Relaxed structures: Sc7AlN8

One point defect at a time was put into Sc7AlN8: Sc vacancy (site 1 of 4); Sc vacancy (site 2 of 4); Al-on-Sc antisite (site 4 of 4). The perfect cell has 32 atoms. Its lattice was held, and the atoms relaxed.

A neutral Sc vacancy (site 1 of 4) in Sc7AlN8 (Pmmm), 32-atom cell, spin-polarized, relaxed in r2SCAN:
31
Lattice="6.2963 0 0 -3.1481 -6.2892 0 3.1481 0 -8.9076" pbc="T T T"
N 3.148 -4.61 -8.905
N 3.148 -1.709 -8.848
Sc 3.148 -4.702 -6.722
Sc 6.296 -4.704 -6.724
N 1.58 -3.149 -6.75
N 4.716 -3.149 -6.75
Sc 3.148 -1.593 -6.681
Sc 6.296 -1.597 -6.731
N 4.714 -0.001 -6.718
N 7.878 -0.001 -6.718
N 6.296 -1.573 -4.593
N 0 -4.674 -4.455
N 3.148 -4.723 -4.445
Sc 1.543 -3.116 -4.404
Sc 4.753 -3.116 -4.404
N 3.148 -1.575 -4.434
Sc 4.748 -0.013 -4.414
Sc 7.844 -0.013 -4.414
N -1.479 -6.19 -2.206
N 1.479 -6.19 -2.206
Sc 3.148 -4.786 -2.189
Sc 0 -4.597 -2.17
Sc 3.148 -1.578 -2.185
N 1.66 -3.196 -2.115
N 4.637 -3.196 -2.115
Al -1.525 -3.13 -0.051
Al 1.525 -3.13 -0.051
N 3.148 -4.695 -0.004
N 3.148 -1.66 -0.019
Sc 1.546 -0.046 -0.045
Sc 4.75 -0.046 -0.045

A neutral Sc vacancy (site 1 of 4) in Sc7AlN8 (Pmmm), 32-atom cell, spin-polarized, relaxed in PBEsol (doubtful):
31
Lattice="6.2579 0 0 -3.129 -6.2499 0 3.129 0 -8.8562" pbc="T T T"
N 3.129 -4.577 -8.854
N 3.129 -1.672 -8.785
Sc 3.129 -4.676 -6.68
Sc 6.258 -4.676 -6.679
N 1.568 -3.131 -6.695
N 4.69 -3.131 -6.695
Sc 6.258 -1.588 -6.684
N 4.688 0 -6.673
N 7.827 0 -6.673
Sc 3.129 -1.585 -6.647
N 6.258 -1.56 -4.566
N 3.129 -4.698 -4.421
N 0 -4.647 -4.43
Sc 1.537 -3.098 -4.379
Sc 4.721 -3.098 -4.379
N 3.129 -1.563 -4.403
Sc 4.717 -0.013 -4.392
Sc 7.799 -0.013 -4.392
N -1.455 -6.152 -2.196
N 1.455 -6.152 -2.196
Sc 3.129 -4.753 -2.182
Sc 0 -4.566 -2.163
Sc 3.129 -1.572 -2.181
N 1.662 -3.179 -2.121
N 4.596 -3.179 -2.121
Al -1.515 -3.103 -0.057
Al 1.515 -3.103 -0.057
N 3.129 -4.67 -0.004
N 3.129 -1.652 -0.018
Sc 1.53 -0.055 -0.042
Sc 4.728 -0.055 -0.042

A neutral Sc vacancy (site 2 of 4) in Sc7AlN8 (Pmmm), 32-atom cell, spin-polarized, relaxed in r2SCAN:
{"group": "Fmmm", "cell": {"a": 6.296, "b": 12.578, "c": 17.815}, "sites": [["Al", "8h", 0, 0.2426, 0], ["N", "8i", 0, 0, 0.131], ["N", "8i", 0, 0, 0.3794], ["N", "16k", 0.25, 0.1258, 0.25], ["N", "16m", 0, 0.2487, 0.1231], ["N", "16o", 0.2404, 0.1442, 0.5], ["Sc", "4b", 0, 0, 0.5], ["Sc", "8c", 0, 0.25, 0.25], ["Sc", "8i", 0, 0, 0.2507], ["Sc", "32p", 0.2443, 0.125, 0.1213]]}

A neutral Sc vacancy (site 2 of 4) in Sc7AlN8 (Pmmm), 32-atom cell, spin-polarized, relaxed in PBEsol (doubtful):
{"group": "Fmmm", "cell": {"a": 6.258, "b": 12.5, "c": 17.712}, "sites": [["Al", "8h", 0, 0.2447, 0], ["N", "8i", 0, 0, 0.1312], ["N", "8i", 0, 0, 0.3784], ["N", "16k", 0.25, 0.1257, 0.25], ["N", "16m", 0, 0.2487, 0.1232], ["N", "16o", 0.2363, 0.1413, 0.5], ["Sc", "4b", 0, 0, 0.5], ["Sc", "8c", 0, 0.25, 0.25], ["Sc", "8i", 0, 0, 0.251], ["Sc", "32p", 0.2445, 0.1247, 0.1205]]}

A neutral Al-on-Sc antisite (site 4 of 4) in Sc7AlN8 (Pmmm), 32-atom cell, relaxed in r2SCAN:
{"group": "Fmmm", "cell": {"a": 6.296, "b": 12.578, "c": 17.815}, "sites": [["Al", "4a", 0, 0, 0], ["Al", "8i", 0, 0, 0.2526], ["N", "8i", 0, 0, 0.124], ["N", "8i", 0, 0, 0.3714], ["N", "16k", 0.25, 0.1174, 0.25], ["N", "16m", 0, 0.2499, 0.3741], ["N", "16o", 0.2426, 0.1213, 0], ["Sc", "4b", 0, 0, 0.5], ["Sc", "8c", 0, 0.25, 0.25], ["Sc", "8h", 0, 0.2492, 0], ["Sc", "32p", 0.2476, 0.1228, 0.1259]]}

A neutral Al-on-Sc antisite (site 4 of 4) in Sc7AlN8 (Pmmm), 32-atom cell, relaxed in PBEsol:
{"group": "Fmmm", "cell": {"a": 6.258, "b": 12.5, "c": 17.712}, "sites": [["Al", "4a", 0, 0, 0], ["Al", "8i", 0, 0, 0.2517], ["N", "8i", 0, 0, 0.1245], ["N", "8i", 0, 0, 0.372], ["N", "16k", 0.25, 0.118, 0.25], ["N", "16m", 0, 0.2499, 0.3742], ["N", "16o", 0.2432, 0.1217, 0], ["Sc", "4b", 0, 0, 0.5], ["Sc", "8c", 0, 0.25, 0.25], ["Sc", "8h", 0, 0.2497, 0], ["Sc", "32p", 0.248, 0.123, 0.1258]]}
